Relaxed structures: CoFCl

Sheets with different numbers of (001) layers were taken from layered CoFCl, stacked as in the bulk. Indices refer to the conventional cell of the ordered crystal (P21/m). Each sheet stands free in vacuum, and its atoms and in-plane lattice relaxed.

CoFCl (P21/m), spin-polarized, relaxed in r2SCAN+rVV10 (doubtful):
{"group": "P2_1/m", "cell": {"a": 5.563, "b": 3.35, "c": 5.795, "beta": 109.25}, "sites": [["Cl", "2e", 0.3283, 0.25, 0.2334], ["Co", "2e", 0.2434, 0.75, 0.4965], ["F", "2e", 0.1423, 0.25, 0.6548]]}

CoFCl (P21/m), spin-polarized, relaxed in rVV10:
{"group": "P2_1/m", "cell": {"a": 5.539, "b": 3.402, "c": 5.758, "beta": 108.24}, "sites": [["Cl", "2e", 0.3318, 0.25, 0.2258], ["Co", "2e", 0.2479, 0.75, 0.4919], ["F", "2e", 0.142, 0.25, 0.6576]]}

A sheet of CoFCl (P21/m), 1 layer, spin-polarized, relaxed in r2SCAN+rVV10:
6
Lattice="3.3502 0 0 0 5.5826 0 0 0 15.9993" pbc="T T F"
Cl 2.513 4.142 6.555
F 0.838 1.391 7.14
Co 2.513 2.259 8.013
Co 0.838 5.124 7.987
F 2.513 0.409 8.859
Cl 0.838 3.241 9.445

A sheet of CoFCl (P21/m), 1 layer, spin-polarized, relaxed in rVV10:
6
Lattice="3.3994 0 0 0 5.5827 0 0 0 15.9993" pbc="T T F"
Cl 2.55 4.136 6.518
F 0.85 1.398 7.124
Co 2.55 2.285 8.032
Co 0.85 5.098 7.967
F 2.55 0.402 8.876
Cl 0.85 3.248 9.481

A sheet of CoFCl (P21/m), 2 layers, spin-polarized, relaxed in r2SCAN+rVV10:
12
Lattice="3.3504 0 0 0 5.5719 0 0 0 21.4706" pbc="T T F"
Cl 2.513 4.14 6.543
F 0.838 1.4 7.133
Co 2.513 2.266 8.008
Co 0.838 5.119 7.975
F 2.513 0.414 8.841
Cl 0.838 3.243 9.446
Cl 2.513 0.351 12.025
F 0.838 3.18 12.63
Co 0.838 1.328 13.462
Co 2.513 4.047 13.495
F 2.513 2.194 14.337
Cl 0.838 5.026 14.928

A sheet of CoFCl (P21/m), 2 layers, spin-polarized, relaxed in rVV10:
12
Lattice="3.4012 0 0 0 5.5613 0 0 0 21.4706" pbc="T T F"
Cl 2.551 4.13 6.504
F 0.85 1.409 7.119
Co 2.551 2.295 8.032
Co 0.85 5.085 7.953
F 2.551 0.409 8.858
Cl 0.85 3.248 9.484
Cl 2.551 0.339 11.986
F 0.85 3.178 12.613
Co 0.85 1.292 13.439
Co 2.551 4.064 13.518
F 2.551 2.178 14.352
Cl 0.85 5.019 14.966
